Orthorhombic Ca3GeF2 from first principles

This crystal was built from Ca3SnF2 (Cmcm) by replacing Sn by Ge.

We optimised the atoms and lattice with plane-wave r2SCAN in our DFT code, keeping the symmetry. For comparison we relaxed it with the hybrid HSE06 (our DFT code), PBEsol (our DFT code) and the machine-learned potential PET-MAD-S 1.6.

Computing times, on virtual CPUs of a shared AMD EPYC server
Method | k-points | One run
r2SCAN (our DFT code) | 4×4×5 | 49 s on 1 CPU
PBEsol (our DFT code) | 4×4×5 | 37 s on 1 CPU
r2SCAN+rVV10 (VASP) | 4×4×5 | not given
MS1 (VASP) | 4×4×5 | not given
PBE0 (our DFT code) | 2×2×3 | 45 s on 1 CPU
HSE06 (our DFT code) | 2×2×3 | 43 s on 1 CPU
PET-MAD-S 1.6 | n/a | under 1 s on 1 CPU
One run is the wall time to compute the 12-atom cell from scratch, at fixed geometry with those k-points, plus any analysis of its bands, orbitals and charges, which differs between methods. Semilocal runs correct the energies, forces and stresses of PBE0 (our DFT code) and HSE06 (our DFT code) for a coarse k-mesh, and a single run's time leaves them out.

The HSE06 k-mesh is coarse, which can put its gap about 0.05 eV off.

{"space_group": "Cmcm (No. 63)", "abc_angstrom": [8.766, 11.676, 5.034], "angles": [90, 90, 90], "sites": [["F", "8e", 0.1586, 0, 0], ["Ca", "4c", 0, 0.1123, 0.75], ["Ca", "8g", 0.3004, 0.1215, 0.25], ["Ge", "4c", 0, 0.2932, 0.25]]}

At 0 K, r2SCAN finds no imaginary vibration at the zone centre.

Property | r2SCAN | HSE06 | PBEsol | PET-MAD-S 1.6
Band gap (eV) | 1.37 | 1.45 | 1.00 | n/a
Formation energy (eV/atom) | −2.417 | −2.289 | −2.230 | −2.415
Volume per atom (Å³) | 21.47 | 21.75 | 21.07 | 21.59
Mean static permittivity | 22.6 | n/a | n/a | n/a
Bulk modulus (GPa) | n/a | 45 | 45 | 42
Harmonic-mean electron mass (m_e) | n/a | 0.182 | n/a | n/a
Harmonic-mean hole mass (m_e) | 0.42 | n/a | 0.34 | n/a
Mean electronic permittivity | 8.79 | n/a | n/a | n/a
Shear modulus (GPa) | n/a | 27 | 26 | 28
Debye temperature from elasticity (K) | n/a | 357 | 350 | 366
Highest TO phonon at Γ (cm⁻¹) | 450 | 441 | 440 | 451

In r2SCAN the valence edge is mainly Ge p. PBE0 typically makes a semiconductor's gap 0.5 eV too wide. The hybrid PBE0 in our DFT code disagrees on the band gap, giving 2.07 eV.